Relaxed structures: Ba3ZrTi2O9

One point defect at a time was put into Ba3ZrTi2O9: Ti vacancy; F interstitial. The perfect cell has 30 atoms. Its lattice was held, and the atoms relaxed.

Ba3ZrTi2O9 (P-3m1), relaxed in r2SCAN (VASP):
{"group": "P-3m1", "cell": {"a": 5.746, "c": 7.046}, "sites": [["Ba", "1a", 0, 0, 0], ["Ba", "2d", "1/3", "2/3", 0.6724], ["O", "3e", 0, 0.5, 0], ["O", "6i", 0.1718, 0.3436, 0.3262], ["Ti", "2d", "1/3", "2/3", 0.1625], ["Zr", "1b", 0, 0, 0.5]]}

A neutral Ti vacancy in Ba3ZrTi2O9 (P-3m1), 30-atom cell, spin-polarized, relaxed in r2SCAN (VASP):
29
Lattice="5.7457 0 0 -2.8728 4.9759 0 0 0 14.0922" pbc="T T T"
Ba 0 0 0.05
Ti 0 3.317 0.877
O 0 1.897 2.215
O -1.23 4.027 2.215
O 1.23 4.027 2.215
Ba 2.873 1.659 2.424
Ba 0 3.317 4.575
O 1.511 0.872 4.707
O 4.235 0.872 4.707
O 2.873 3.231 4.707
Zr 2.873 1.659 6.034
Ba 0 0 7.001
O -1.376 2.523 7.167
O 1.376 2.523 7.167
O 0 4.907 7.167
Ti 0 3.317 8.259
O 0 1.651 9.386
Ba 2.873 1.659 9.4
O -1.443 4.15 9.386
O 1.443 4.15 9.386
Ti 0 0 10.479
O 1.382 0.798 11.638
O 4.363 0.798 11.638
Ba 0 3.317 11.6
O 2.873 3.38 11.638
Zr 2.873 1.659 12.79
O -1.412 2.502 13.993
O 1.412 2.502 13.993
O 0 4.948 13.993

A neutral Ti vacancy in Ba3ZrTi2O9 (P-3m1), 30-atom cell, spin-polarized, relaxed in PBEsol (Quantum ESPRESSO):
29
Lattice="5.7171 0 0 -2.8585 4.9511 0 0 0 14.022" pbc="T T T"
Ba 0 0 0.082
Ti 0 3.301 0.979
O 0 1.815 2.189
O -1.286 4.043 2.189
O 1.286 4.043 2.189
Ba 2.859 1.65 2.422
Ba 0 3.301 4.5
O 1.466 0.846 4.693
O 4.251 0.846 4.693
O 2.859 3.258 4.693
Zr 2.859 1.65 5.931
Ba 0 0 6.93
O -1.374 2.507 7.118
O 1.374 2.507 7.118
O 0 4.888 7.118
Ti 0 3.301 8.198
O 0 1.646 9.335
Ba 2.859 1.65 9.339
O -1.433 4.128 9.335
O 1.433 4.128 9.335
Ti 0 0 10.43
O 1.378 0.796 11.576
O 4.339 0.796 11.576
Ba 0 3.301 11.573
O 2.859 3.359 11.576
Zr 2.859 1.65 12.759
O -1.403 2.491 13.943
O 1.403 2.491 13.943
O 0 4.921 13.943

A neutral F interstitial in Ba3ZrTi2O9 (P-3m1), 30-atom cell, spin-polarized, relaxed in r2SCAN (VASP):
{"group": "C2/m", "cell": {"a": 9.952, "b": 5.746, "c": 14.092, "beta": 90.0}, "sites": [["Ba", "4i", 0.006, 0.5, 0.7459], ["Ba", "4i", 0.1656, 0, 0.4148], ["Ba", "4i", 0.1838, 0, 0.8985], ["F", "2a", 0, 0, 0], ["O", "4i", 0.0006, 0, 0.2536], ["O", "4i", 0.1713, 0.5, 0.4142], ["O", "4i", 0.1752, 0.5, 0.9158], ["O", "8j", 0.0865, 0.2408, 0.5843], ["O", "8j", 0.0887, 0.2678, 0.1019], ["O", "8j", 0.2488, 0.2546, 0.7443], ["Ti", "4i", 0.1617, 0, 0.1717], ["Ti", "4i", 0.1686, 0, 0.6646], ["Zr", "2b", 0, 0.5, 0], ["Zr", "2d", 0, 0.5, 0.5]]}

A neutral F interstitial in Ba3ZrTi2O9 (P-3m1), 30-atom cell, spin-polarized, relaxed in PBEsol (Quantum ESPRESSO):
{"group": "C2/m", "cell": {"a": 9.902, "b": 5.717, "c": 14.022, "beta": 90.0}, "sites": [["Ba", "4i", 0.0068, 0, 0.2457], ["Ba", "4i", 0.1654, 0.5, 0.915], ["Ba", "4i", 0.185, 0.5, 0.3978], ["F", "2d", 0, 0.5, 0.5], ["O", "4i", 0, 0.5, 0.7538], ["O", "4i", 0.171, 0, 0.9141], ["O", "4i", 0.176, 0, 0.4162], ["O", "8j", 0.0868, 0.2594, 0.0842], ["O", "8j", 0.0878, 0.2319, 0.6024], ["O", "8j", 0.2491, 0.2449, 0.2441], ["Ti", "4i", 0.1608, 0.5, 0.6716], ["Ti", "4i", 0.169, 0.5, 0.1647], ["Zr", "2a", 0, 0, 0], ["Zr", "2c", 0, 0, 0.5]]}
